Relaxed structures: In3AlSb4

One point defect at a time was put into In3AlSb4: Sb vacancy (next to 2 Al and 4 In); H interstitial. The perfect cell has 32 atoms. Its lattice was held, and the atoms relaxed.

In3AlSb4 (P-1), relaxed in r2SCAN:
{"group": "P-1", "cell": {"a": 4.221, "b": 7.279, "c": 7.436, "alpha": 99.09, "beta": 106.49, "gamma": 90.0}, "sites": [["Al", "1a", 0, 0, 0], ["In", "1e", 0.5, 0.5, 0], ["In", "2i", 0.2433, 0.7481, 0.4851], ["Sb", "2i", 0.1198, 0.3569, 0.2428], ["Sb", "2i", 0.3843, 0.112, 0.7699]]}

In3AlSb4 (P-1), relaxed in PBEsol:
{"group": "P-1", "cell": {"a": 4.177, "b": 7.188, "c": 7.41, "alpha": 81.07, "beta": 73.63, "gamma": 90.0}, "sites": [["Al", "1a", 0, 0, 0], ["In", "1e", 0.5, 0.5, 0], ["In", "2i", 0.2392, 0.7473, 0.5178], ["Sb", "2i", 0.1241, 0.3553, 0.7563], ["Sb", "2i", 0.3861, 0.1106, 0.2297]]}

A neutral Sb vacancy (next to 2 Al and 4 In) in In3AlSb4 (P-1), 32-atom cell, relaxed in r2SCAN:
31
Lattice="7.1297 -6.3314 0.0503 5.8797 2.1105 7.2211 -1.25 -8.4418 7.1707" pbc="T T T"
Al 6.94 -6.096 0.148
Sb 5.205 -4.086 0.83
In 3.373 -2.033 2.061
Sb 1.323 -4.164 2.543
Sb 8.364 -6.337 2.59
In 6.484 -8.466 3.647
In 6.513 -4.181 3.617
Sb 4.625 -6.287 4.587
Sb 4.736 -2.06 4.748
In 2.595 -8.315 5.278
In 2.544 -4.221 5.413
In 9.674 -6.336 5.46
Sb 7.647 -8.441 6.411
Sb 0.531 -6.372 6.37
Sb 7.692 -4.194 6.43
Al 5.858 -10.555 7.18
Al 5.858 -6.33 7.184
Al 5.753 -2.312 7.378
Sb 4.013 -8.495 7.943
Sb 11.382 -6.331 8.027
Sb 4.047 -4.318 8.081
In 9.241 -8.42 9.013
In 2.065 -6.401 9.029
In 9.237 -4.221 9.038
Sb 7.194 -10.566 9.823
Sb 7.162 -6.349 9.802
In 5.233 -8.479 10.624
In 5.274 -4.197 10.819
Sb 10.397 -8.453 11.846
Sb 3.513 -6.419 11.853
In 8.524 -10.725 12.52

A neutral Sb vacancy (next to 2 Al and 4 In) in In3AlSb4 (P-1), 32-atom cell, relaxed in PBEsol:
31
Lattice="7.1089 -6.2662 0.0668 5.8798 2.0887 7.1487 -1.2291 -8.3549 7.0818" pbc="T T T"
Al 6.934 -6.019 0.175
Sb 5.152 -4.029 0.81
In 3.382 -1.982 2.054
Sb 1.36 -4.122 2.544
Sb 8.335 -6.27 2.594
In 6.468 -8.396 3.624
In 6.472 -4.139 3.562
Sb 4.596 -6.247 4.549
Sb 4.728 -2.043 4.742
In 2.538 -8.276 5.218
In 9.648 -6.266 5.407
In 2.549 -4.175 5.363
Sb 0.563 -6.297 6.334
Sb 7.636 -8.356 6.364
Sb 7.662 -4.164 6.359
Al 5.859 -10.457 7.097
Al 5.849 -6.261 7.097
Al 5.796 -2.268 7.329
Sb 4.04 -8.395 7.828
Sb 11.369 -6.256 7.949
Sb 4.057 -4.26 8.001
In 9.256 -8.319 8.923
In 9.251 -4.193 8.934
In 2.118 -6.345 8.97
Sb 7.202 -10.465 9.668
Sb 7.155 -6.274 9.66
In 5.263 -8.406 10.521
In 5.311 -4.135 10.716
Sb 10.382 -8.379 11.729
Sb 3.547 -6.346 11.725
In 8.483 -10.62 12.365

A neutral H interstitial in In3AlSb4 (P-1), 32-atom cell, relaxed in r2SCAN:
33
Lattice="7.1297 -6.3314 0.0503 5.8797 2.1105 7.2211 -1.25 -8.4418 7.1707" pbc="T T T"
Sb 5.299 -4.196 0.826
In 3.296 -2.142 1.804
Sb 1.233 -4.293 2.548
Sb 8.384 -6.359 2.595
In 6.513 -8.5 3.606
In 6.467 -4.257 3.616
Sb 4.57 -6.418 4.62
Sb 4.546 -2.164 4.615
In 2.31 -8.324 5.421
In 9.634 -6.348 5.411
In 2.52 -4.274 5.369
Sb 0.401 -6.271 6.347
Sb 7.683 -8.459 6.404
Sb 7.622 -4.24 6.401
Al 5.809 -10.497 7.224
Al 5.881 -6.393 7.176
Al 5.848 -2.132 7.184
Al 12.948 -4.217 7.254
Sb 4.026 -8.412 7.981
Sb 11.227 -6.34 8.041
Sb 4.098 -4.263 7.99
In 9.292 -8.526 8.986
In 2.042 -6.329 8.972
In 9.221 -4.263 9.015
Sb 7.235 -6.506 9.698
Sb 7.133 -10.566 9.777
In 5.461 -4.469 10.699
In 5.18 -8.47 10.774
H 10.97 -9.794 11.314
Sb 3.283 -6.354 11.798
Sb 10.336 -8.266 11.949
In 8.324 -10.566 12.611
Sb 6.331 -8.437 13.563

A neutral H interstitial in In3AlSb4 (P-1), 32-atom cell, relaxed in PBEsol:
33
Lattice="7.1089 -6.2662 0.0668 5.8798 2.0887 7.1487 -1.2291 -8.3549 7.0818" pbc="T T T"
Sb 5.281 -4.139 0.799
In 3.31 -2.096 1.793
Sb 1.278 -4.242 2.497
Sb 8.378 -6.264 2.563
In 6.549 -8.416 3.568
In 6.449 -4.212 3.579
Sb 4.582 -6.389 4.574
Sb 4.544 -2.145 4.579
In 2.307 -8.25 5.337
In 2.531 -4.255 5.296
In 9.605 -6.287 5.356
Sb 0.416 -6.188 6.292
Sb 7.608 -4.215 6.347
Sb 7.7 -8.388 6.362
Al 5.888 -6.338 7.097
Al 5.858 -2.11 7.108
Al 5.804 -10.366 7.157
Al 12.925 -4.151 7.193
Sb 4.016 -8.31 7.88
Sb 4.132 -4.225 7.895
Sb 11.226 -6.273 7.954
In 9.328 -8.442 8.924
In 2.073 -6.23 8.876
In 9.24 -4.225 8.926
Sb 7.246 -6.448 9.584
Sb 7.126 -10.429 9.672
In 5.466 -4.389 10.593
In 5.172 -8.36 10.654
H 10.823 -9.858 11.337
Sb 3.278 -6.273 11.672
Sb 10.349 -8.177 11.818
In 8.284 -10.447 12.478
Sb 6.329 -8.334 13.427
